Relaxed structures: Sn3Si4

One point defect at a time was put into Sn3Si4: Sn-on-Si antisite (site 4 of 4); Sn interstitial. The perfect cell has 42 atoms. Its lattice was held, and the atoms relaxed.

A neutral Sn-on-Si antisite (site 4 of 4) in Sn3Si4 (C2/m), 42-atom cell, relaxed in r2SCAN:
42
Lattice="0 7.2699 0 -6.2959 -3.6349 0 -2.0986 1.2116 24.0041" pbc="T T T"
Si -6.154 -1.13 0.395
Si -4.339 2.505 0.394
Si -2.099 5.895 0.395
Sn -6.274 -1.199 2.995
Sn -4.219 2.436 2.994
Sn -2.098 6.033 2.995
Si -4.183 0.008 3.883
Si -6.309 3.643 3.883
Si -2.099 3.619 3.883
Si -4.188 0.006 6.219
Si -6.305 3.64 6.219
Si -2.099 3.624 6.219
Sn -6.297 1.211 7.096
Sn -2.098 1.211 7.127
Sn -4.198 4.848 7.096
Si -6.298 1.211 9.691
Si -2.098 1.211 9.713
Si -4.198 4.849 9.691
Sn -6.293 -1.209 10.587
Sn -4.201 2.426 10.577
Sn -2.099 6.054 10.587
Sn -6.294 -1.211 13.415
Sn -4.199 2.424 13.4
Sn -2.098 6.056 13.415
Si -4.196 0.006 14.295
Si -6.292 3.633 14.295
Si -2.103 3.631 14.295
Sn -4.196 0.011 16.887
Sn -6.287 3.63 16.887
Sn -2.108 3.629 16.887
Si -6.31 1.203 17.774
Si -2.084 1.203 17.776
Si -4.197 4.863 17.774
Si -6.317 1.2 20.11
Si -2.078 1.2 20.112
Si -4.198 4.87 20.11
Sn -4.198 2.423 20.889
Sn -6.296 -1.211 21.051
Sn -2.099 6.058 21.051
Si -6.296 -1.212 23.677
Sn -4.197 2.423 23.67
Si -2.099 6.058 23.677

A neutral Sn-on-Si antisite (site 4 of 4) in Sn3Si4 (C2/m), 42-atom cell, relaxed in PBEsol:
42
Lattice="0.0001 7.2474 0.0001 -6.2766 -3.6238 -0.0001 -2.0919 1.2081 23.9195" pbc="T T T"
Si -6.135 -1.126 0.387
Si -4.326 2.498 0.386
Si -2.092 5.876 0.387
Sn -6.254 -1.195 2.977
Sn -4.206 2.429 2.976
Sn -2.092 6.014 2.977
Si -4.169 0.009 3.864
Si -6.291 3.632 3.864
Si -2.092 3.606 3.864
Si -4.174 0.007 6.195
Si -6.287 3.63 6.195
Si -2.093 3.611 6.195
Sn -6.278 1.207 7.068
Sn -2.091 1.208 7.103
Sn -4.185 4.833 7.068
Si -6.279 1.207 9.654
Si -2.091 1.207 9.681
Si -4.185 4.834 9.654
Sn -4.189 2.419 10.539
Sn -6.273 -1.205 10.552
Sn -2.093 6.035 10.552
Sn -4.186 2.417 13.349
Sn -6.274 -1.207 13.368
Sn -2.091 6.037 13.368
Si -4.182 0.007 14.246
Si -6.272 3.621 14.246
Si -2.097 3.618 14.246
Sn -4.183 0.012 16.829
Sn -6.266 3.618 16.83
Sn -2.102 3.617 16.83
Si -6.292 1.199 17.714
Si -2.076 1.199 17.716
Si -4.184 4.849 17.714
Si -6.299 1.195 20.046
Si -2.07 1.195 20.047
Si -4.184 4.857 20.046
Sn -4.185 2.416 20.819
Sn -6.276 -1.207 20.985
Sn -2.092 6.039 20.985
Si -6.276 -1.208 23.6
Sn -4.184 2.416 23.594
Si -2.092 6.04 23.6

A neutral Sn interstitial in Sn3Si4 (C2/m), 42-atom cell, relaxed in r2SCAN (doubtful: the cell, or its vacuum, may be too small for this result):
43
Lattice="0 7.2699 0 -6.2959 -3.6349 0 -2.0986 1.2116 24.0041" pbc="T T T"
Si -4.251 2.4 0.34
Si -0.045 2.385 0.34
Si -2.144 6.036 0.341
Sn -6.342 -1.251 2.926
Sn -4.249 2.401 2.926
Sn -2.148 6.035 2.926
Si -4.252 -0.022 3.795
Si -6.348 3.599 3.808
Si -2.139 3.607 3.79
Si -4.256 -0.02 6.119
Si -6.348 3.594 6.129
Si -2.136 3.609 6.115
Sn -6.346 1.18 7.042
Sn -2.15 1.183 6.981
Sn -4.245 4.818 6.955
Si -4.247 4.818 9.512
Si -6.349 1.181 9.635
Si -2.151 1.181 9.55
Sn -6.351 -1.276 10.433
Sn -4.219 2.408 10.432
Sn -2.178 6.048 10.437
Sn -5.863 -1.409 13.234
Sn -4.342 2.9 13.233
Sn -2.546 5.693 13.238
Si -3.398 0.518 14.545
Si -2.097 2.605 14.539
Si -7.235 4.064 14.544
Sn -6.346 1.186 14.577
Sn -4.155 0.012 17.026
Sn -2.155 3.511 17.023
Sn -6.419 3.666 17.025
Si -6.343 1.185 17.816
Si -4.243 4.82 17.798
Si -2.145 1.184 18.115
Si -4.244 4.82 20.15
Si -6.344 1.185 20.177
Si -2.146 1.185 20.398
Sn -6.306 -1.221 21.109
Sn -4.279 2.42 21.111
Sn -2.149 5.99 21.114
Si -6.325 -1.233 23.697
Si -4.26 2.408 23.699
Si -2.15 6.011 23.703

A neutral Sn interstitial in Sn3Si4 (C2/m), 42-atom cell, relaxed in PBEsol (doubtful: the cell, or its vacuum, may be too small for this result):
43
Lattice="0.0001 7.2474 0.0001 -6.2766 -3.6238 -0.0001 -2.0919 1.2081 23.9195" pbc="T T T"
Si -4.24 2.394 0.327
Si -0.044 2.378 0.327
Si -2.138 6.018 0.328
Sn -6.318 -1.249 2.91
Sn -4.237 2.394 2.91
Sn -2.141 6.013 2.911
Si -4.234 -0.022 3.782
Si -6.331 3.588 3.798
Si -2.131 3.59 3.777
Si -4.236 -0.019 6.106
Si -6.331 3.582 6.118
Si -2.126 3.589 6.102
Sn -4.229 4.801 6.934
Sn -6.325 1.174 7.022
Sn -2.141 1.177 6.997
Si -4.229 4.799 9.485
Si -6.325 1.172 9.603
Si -2.139 1.172 9.57
Sn -6.313 -1.267 10.425
Sn -4.216 2.403 10.421
Sn -2.164 6.007 10.431
Sn -5.767 -1.368 13.214
Sn -4.4 2.939 13.206
Sn -2.553 5.584 13.217
Si -3.41 0.517 14.436
Si -2.082 2.621 14.435
Si -7.203 4.035 14.44
Sn -6.329 1.186 14.609
Sn -4.142 0.014 16.932
Sn -2.156 3.503 16.933
Sn -6.402 3.663 16.937
Si -6.326 1.186 17.741
Si -4.233 4.81 17.72
Si -2.143 1.185 18.033
Si -6.326 1.185 20.099
Si -4.232 4.808 20.067
Si -2.142 1.184 20.32
Sn -6.286 -1.215 21.029
Sn -4.269 2.417 21.033
Sn -2.145 5.972 21.035
Si -6.306 -1.229 23.614
Si -4.247 2.401 23.62
Si -2.144 5.994 23.622
